Relaxed structures: TiN

The crystal structure of TiN was changed from rocksalt to P63/mmc, zinc blende or WC type. The composition was held, and the atoms and the lattice relaxed within each structure's symmetry.

TiN (Fm-3m), relaxed in TPSS (VASP):
{"group": "Fm-3m", "cell": {"a": 4.245}, "sites": [["N", "4b", 0, 0, 0.5], ["Ti", "4a", 0, 0, 0]]}

TiN (Fm-3m), relaxed in MS-B86bl (VASP):
{"group": "Fm-3m", "cell": {"a": 4.25}, "sites": [["N", "4b", 0, 0, 0.5], ["Ti", "4a", 0, 0, 0]]}

TiN (P63/mmc), relaxed in r2SCAN (VASP):
{"group": "P6_3/mmc", "cell": {"a": 3.499, "c": 4.218}, "sites": [["N", "2d", "1/3", "2/3", 0.75], ["Ti", "2c", "1/3", "2/3", 0.25]]}

TiN (P63/mmc), relaxed in PBEsol (VASP):
{"group": "P6_3/mmc", "cell": {"a": 3.478, "c": 4.179}, "sites": [["N", "2d", "1/3", "2/3", 0.75], ["Ti", "2c", "1/3", "2/3", 0.25]]}

TiN (P63/mmc), relaxed in TPSS (VASP):
{"group": "P6_3/mmc", "cell": {"a": 3.512, "c": 4.223}, "sites": [["N", "2d", "1/3", "2/3", 0.75], ["Ti", "2c", "1/3", "2/3", 0.25]]}

TiN (P63/mmc), relaxed in MS-B86bl (VASP):
{"group": "P6_3/mmc", "cell": {"a": 3.517, "c": 4.221}, "sites": [["N", "2d", "1/3", "2/3", 0.75], ["Ti", "2c", "1/3", "2/3", 0.25]]}

TiN (F-43m), relaxed in LDA (Quantum ESPRESSO):
{"group": "F-43m", "cell": {"a": 4.517}, "sites": [["N", "4d", 0.25, 0.25, 0.75], ["Ti", "4a", 0, 0, 0]]}

TiN (F-43m), relaxed in TPSS (VASP):
{"group": "F-43m", "cell": {"a": 4.598}, "sites": [["N", "4d", 0.25, 0.25, 0.75], ["Ti", "4a", 0, 0, 0]]}

TiN (F-43m), relaxed in MS-B86bl (VASP):
{"group": "F-43m", "cell": {"a": 4.603}, "sites": [["N", "4d", 0.25, 0.25, 0.75], ["Ti", "4a", 0, 0, 0]]}

TiN (P-6m2), spin-polarized, relaxed in TPSS (VASP):
{"group": "P-6m2", "cell": {"a": 2.898, "c": 2.703}, "sites": [["N", "1d", "1/3", "2/3", 0.5], ["Ti", "1a", 0, 0, 0]]}

TiN (P-6m2), spin-polarized, relaxed in MS-B86bl (VASP):
{"group": "P-6m2", "cell": {"a": 2.902, "c": 2.721}, "sites": [["N", "1d", "1/3", "2/3", 0.5], ["Ti", "1a", 0, 0, 0]]}
